Relaxed structures: MoP

One point defect at a time was put into strained MoP: P vacancy; Mo vacancy; O interstitial. The perfect cell has 36 atoms. Its lattice was held, and the atoms relaxed.

A neutral P vacancy in MoP (P3m1), under +1.2% of biaxial strain in the (0001) plane, 36-atom cell, relaxed in PBEsol (VASP):
{"group": "R3m", "cell": {"a": 9.743, "c": 18.895}, "sites": [["Mo", "9b", 0.1091, 0.5545, 0.055], ["Mo", "9b", 0.1095, 0.5548, 0.8888], ["Mo", "9b", 0.1104, 0.2208, 0.0564], ["Mo", "9b", 0.1104, 0.5552, 0.3879], ["Mo", "9b", 0.1107, 0.2215, 0.8901], ["Mo", "9b", 0.1111, 0.2222, 0.5551], ["P", "3a", 0, 0, 0.1401], ["P", "3a", 0, 0, 0.3051], ["P", "3a", 0, 0, 0.471], ["P", "3a", 0, 0, 0.6421], ["P", "3a", 0, 0, 0.9696], ["P", "18c", 0.0009, 0.329, 0.8056], ["P", "18c", 0.0024, 0.3356, 0.6389]]}

A neutral Mo vacancy in MoP (P3m1), under +1.2% of biaxial strain in the (0001) plane, 36-atom cell, relaxed in PBEsol (VASP):
{"group": "R3m", "cell": {"a": 9.743, "c": 18.895}, "sites": [["Mo", "3a", 0, 0, 0.0017], ["Mo", "3a", 0, 0, 0.3322], ["Mo", "3a", 0, 0, 0.4993], ["Mo", "3a", 0, 0, 0.6658], ["Mo", "3a", 0, 0, 0.834], ["Mo", "18c", 0.0012, 0.3343, "2/3"], ["Mo", "18c", 0.0017, 0.3343, 0.5], ["P", "9b", 0.2161, 0.1081, 0.2495], ["P", "9b", 0.2167, 0.1084, 0.084], ["P", "9b", 0.2205, 0.1102, 0.7495], ["P", "9b", 0.2206, 0.4412, 0.0841], ["P", "9b", 0.221, 0.4419, 0.2494], ["P", "9b", 0.2219, 0.1109, 0.9169]]}

A neutral O interstitial in MoP (P3m1), under +1.2% of biaxial strain in the (0001) plane, 36-atom cell, relaxed in PBEsol (VASP):
37
Lattice="4.8713 2.8124 -6.2982 4.8713 -2.8124 6.2982 0 -5.6249 -6.2982" pbc="T T T"
Mo 4.857 -2.812 -12.557
Mo 4.83 -2.827 -9.389
P 1.547 -4.723 -7.859
P 4.932 -4.723 -7.859
P 6.506 -1.86 -7.87
P 3.239 -1.791 -7.859
P 8.111 -4.667 -7.837
P 4.878 0.933 -7.837
Mo 6.493 -5.625 -6.259
O 3.239 -3.746 -6.251
Mo 8.11 -2.797 -6.264
Mo 4.973 -2.745 -6.26
Mo 3.239 0.012 -6.259
Mo 6.497 -0.002 -6.264
P 8.111 -4.672 -4.681
P 6.504 -1.861 -4.67
P 4.872 0.936 -4.68
P 1.542 -4.729 -4.646
P 4.938 -4.727 -4.645
P 3.239 -1.785 -4.646
Mo 3.239 -5.619 -3.131
Mo 6.519 -5.64 -3.091
Mo 1.62 -2.809 -3.13
Mo 4.861 -2.81 -3.131
Mo 8.11 -2.786 -3.112
Mo 3.239 0.041 -3.091
Mo 6.506 -0.008 -3.112
P 4.844 -4.672 -1.572
P 3.24 -1.893 -1.57
P 6.472 -1.879 -1.539
Mo 6.375 -5.557 0.037
Mo 4.853 -2.815 0.034
Mo 3.24 -0.124 0.037
P 4.845 -4.674 1.629
P 3.239 -1.892 1.628
P 6.477 -1.877 1.618
Mo 4.843 -2.82 3.186
